Relaxed structures: LaGaSe2

In LaGaSe2, every Ga atom was replaced by Al or In. Each began in the structure of LaGaSe2, and the atoms and the lattice relaxed within its symmetry.

LaGaSe2 (P21/m), relaxed in r2SCAN (our DFT code):
{"group": "P2_1/m", "cell": {"a": 5.947, "b": 4.343, "c": 8.293, "beta": 110.27}, "sites": [["Ga", "2e", 0.2866, 0.75, 0.8112], ["La", "2e", 0.1458, 0.75, 0.2941], ["Se", "2e", 0.2713, 0.25, 0.0718], ["Se", "2e", 0.2917, 0.25, 0.577]]}

LaGaSe2 (P21/m), relaxed in PBEsol (our DFT code):
{"group": "P2_1/m", "cell": {"a": 5.858, "b": 4.285, "c": 8.136, "beta": 110.27}, "sites": [["Ga", "2e", 0.2782, 0.75, 0.8172], ["La", "2e", 0.1492, 0.75, 0.2968], ["Se", "2e", 0.2695, 0.25, 0.0689], ["Se", "2e", 0.2916, 0.25, 0.5788]]}

LaGaSe2 (P21/m), relaxed in LDA (CP2K):
{"group": "P2_1/m", "cell": {"a": 5.845, "b": 4.241, "c": 8.123, "beta": 110.26}, "sites": [["Ga", "2e", 0.279, 0.75, 0.8167], ["La", "2e", 0.1473, 0.75, 0.2959], ["Se", "2e", 0.2707, 0.25, 0.0687], ["Se", "2e", 0.293, 0.25, 0.5794]]}

LaAlSe2 (P21/m), relaxed in r2SCAN (our DFT code):
{"group": "P2_1/m", "cell": {"a": 6.022, "b": 4.164, "c": 8.341, "beta": 110.2}, "sites": [["Al", "2e", 0.2916, 0.75, 0.8036], ["La", "2e", 0.1418, 0.75, 0.2892], ["Se", "2e", 0.2806, 0.25, 0.064], ["Se", "2e", 0.2992, 0.25, 0.5891]]}

LaAlSe2 (P21/m), relaxed in PBEsol (our DFT code):
{"group": "P2_1/m", "cell": {"a": 5.927, "b": 4.12, "c": 8.177, "beta": 110.15}, "sites": [["Al", "2e", 0.2829, 0.75, 0.8145], ["La", "2e", 0.1496, 0.75, 0.2955], ["Se", "2e", 0.2771, 0.25, 0.0607], ["Se", "2e", 0.2981, 0.25, 0.5908]]}

LaAlSe2 (P21/m), relaxed in LDA (CP2K):
{"group": "P2_1/m", "cell": {"a": 5.91, "b": 4.081, "c": 8.175, "beta": 110.16}, "sites": [["Al", "2e", 0.2852, 0.75, 0.8129], ["La", "2e", 0.148, 0.75, 0.2942], ["Se", "2e", 0.2774, 0.25, 0.0606], ["Se", "2e", 0.2986, 0.25, 0.5906]]}

LaInSe2 (P21/m), relaxed in PBEsol (our DFT code):
{"group": "P2_1/m", "cell": {"a": 6.008, "b": 4.425, "c": 8.282, "beta": 110.23}, "sites": [["In", "2e", 0.2752, 0.75, 0.8172], ["La", "2e", 0.1595, 0.75, 0.301], ["Se", "2e", 0.2521, 0.25, 0.0718], ["Se", "2e", 0.2895, 0.25, 0.5708]]}

LaInSe2 (P21/m), relaxed in LDA (CP2K):
{"group": "P2_1/m", "cell": {"a": 5.991, "b": 4.374, "c": 8.269, "beta": 110.26}, "sites": [["In", "2e", 0.2749, 0.75, 0.8168], ["La", "2e", 0.1581, 0.75, 0.3001], ["Se", "2e", 0.2539, 0.25, 0.0711], ["Se", "2e", 0.2908, 0.25, 0.5721]]}
